TaMoN2 (Imm2)

The starting structure is that of MoN (P6_3/mmc), with 1/2 of the Mo replaced by Ta in one ordered arrangement.

Structure relaxed by PBEsol in the program VASP. Relaxed separately: the machine-learned potential MACE-MPA-0.

Computing times, on virtual CPUs of a shared server
Method | k-points | One run
PBEsol (VASP) | 13×13×13 | 6 min on 4 CPUs
MACE-MPA-0 | n/a | under 1 s on 1 CPU
One run is the wall time to compute the 8-atom cell from scratch, at fixed geometry with those k-points, plus any analysis of its bands, orbitals and charges, which differs between methods.

The density of states is a broadened average over interpolated bands, and can be 20% or more from the value at the Fermi level itself.

The crystal is orthorhombic (Imm2). Its primitive cell in POSCAR format:
TaMoN2
1.0
-2.8982 0 0
0 0 -4.9191
1.4491 -5.7338 -2.4596
N Mo Ta
4 2 2
Direct
0 0.6612 0
0.2503 0.0897 0.5006
0.5 0.1655 0
0.7497 0.5903 0.4994
0.8758 0.1236 0.7516
0.1242 0.8751 0.2484
0.3741 0.6232 0.7481
0.6259 0.3714 0.2519

At 0 K, MACE-MPA-0 finds no imaginary vibration in a supercell of 32 atoms.

Property | PBEsol | MACE-MPA-0
Formation energy (eV/atom) | −0.915 | −0.704
Volume per atom (Å³) | 10.22 | 10.54
Bulk modulus (GPa) | n/a | 393
Density of states at E_F (states/eV per atom) | 0.39 | n/a

It has no band gap in PBEsol, and the states at the Fermi level are mainly Mo d and Ta d.